Relaxed structures: Ti3In

In Ti3In, one Ti atom in 18 was replaced by Pb or Bi. All runs used one cell of 24 atoms, in which the atoms and the lattice relaxed.

Pb substituting for Ti in Ti3In (P63/mmc), 1 in 18, relaxed in r2SCAN:
24
Lattice="6.0378 0 4.8049 -3.0194 5.052 4.8055 -3.0194 -5.052 4.8055" pbc="T T T"
Ti 0.041 -1.577 3.627
Ti -1.525 0.842 3.623
Ti 1.498 0.895 3.597
In 0.016 -3.409 5.909
Ti -3.02 -3.506 6.007
Ti -1.57 -0.892 5.977
Ti 4.511 -0.856 5.993
Ti 1.541 -0.845 5.97
Ti -0.036 1.608 6.019
In -3.02 1.692 6.007
Ti -1.493 4.197 6.02
In 3.002 1.643 6.104
Ti 1.52 -4.158 8.416
In -3.117 -1.704 8.423
In 3.116 -1.704 8.395
Pb -0.001 -1.601 8.409
Ti -4.514 0.842 8.391
Ti -1.489 0.894 8.383
Ti 1.488 0.894 8.436
In -0.001 3.401 8.409
Ti 2.977 3.475 8.386
Ti 1.569 -0.892 10.841
Ti -1.542 -0.845 10.848
Ti 0.034 1.608 10.8

Pb substituting for Ti in Ti3In (P63/mmc), 1 in 18, relaxed in PBEsol:
24
Lattice="5.9705 0 4.7644 -2.985 5.0123 4.764 -2.985 -5.0123 4.764" pbc="T T T"
Ti 0.039 -1.563 3.592
Ti -1.5 0.831 3.59
Ti 1.469 0.871 3.565
In 0.017 -3.381 5.858
Ti -1.548 -0.874 5.923
Ti 1.517 -0.829 5.916
Ti 4.473 -0.841 5.942
Ti -2.985 -3.474 5.955
Ti -0.034 1.593 5.966
In -2.985 1.68 5.955
Ti -1.487 4.171 5.968
In 2.969 1.631 6.052
Ti 1.516 -4.141 8.346
In 3.078 -1.689 8.321
Pb 0 -1.606 8.337
Ti -4.47 0.831 8.32
Ti -1.463 0.883 8.309
In 0 3.373 8.337
Ti 2.946 3.45 8.318
In -3.078 -1.689 8.354
Ti 1.463 0.883 8.366
Ti 0.034 1.593 10.708
Ti 1.548 -0.874 10.751
Ti -1.516 -0.829 10.758

Bi substituting for Ti in Ti3In (P63/mmc), 1 in 18, relaxed in r2SCAN:
24
Lattice="6.0663 0 4.8141 -3.029 5.041 4.8092 -3.029 -5.041 4.8092" pbc="T T T"
Ti 0.059 -1.556 3.637
Ti -1.514 0.834 3.637
Ti 1.518 0.924 3.609
In 0.015 -3.427 5.886
Ti -3.028 -3.508 6.012
Ti -1.578 -0.911 5.991
Ti 1.547 -0.864 5.987
Ti 4.54 -0.864 5.998
Ti -0.021 1.601 6.034
In -3.028 1.685 6.012
Ti -1.502 4.177 6.031
In 3.023 1.614 6.142
Ti 1.521 -4.117 8.42
In -3.156 -1.701 8.435
In 3.166 -1.701 8.403
Bi 0.005 -1.559 8.419
Ti -4.543 0.834 8.387
Ti -1.501 0.911 8.377
In 0.005 3.408 8.419
Ti 2.98 3.485 8.392
Ti 1.511 0.911 8.461
Ti 1.588 -0.911 10.847
Ti 0.03 1.601 10.804
Ti -1.538 -0.864 10.851

Bi substituting for Ti in Ti3In (P63/mmc), 1 in 18, relaxed in PBEsol:
24
Lattice="5.9995 0 4.7744 -2.9941 5.0001 4.7676 -2.9941 -5.0001 4.7676" pbc="T T T"
Ti 0.057 -1.542 3.6
Ti -1.485 0.822 3.604
Ti 1.492 0.902 3.579
In 0.016 -3.397 5.835
Ti -1.555 -0.893 5.935
Ti 4.501 -0.851 5.948
Ti 1.524 -0.848 5.933
Ti -2.993 -3.479 5.96
Ti -0.019 1.585 5.98
In -2.993 1.671 5.96
Ti -1.494 4.149 5.979
In 2.991 1.603 6.092
Ti 1.515 -4.098 8.348
In 3.127 -1.686 8.33
Bi 0.007 -1.56 8.347
Ti -4.501 0.822 8.316
Ti -1.476 0.902 8.303
In 0.007 3.378 8.347
Ti 2.95 3.458 8.327
In -3.114 -1.686 8.364
Ti 1.49 0.902 8.392
Ti 0.032 1.585 10.715
Ti 1.568 -0.893 10.759
Ti -1.511 -0.848 10.762
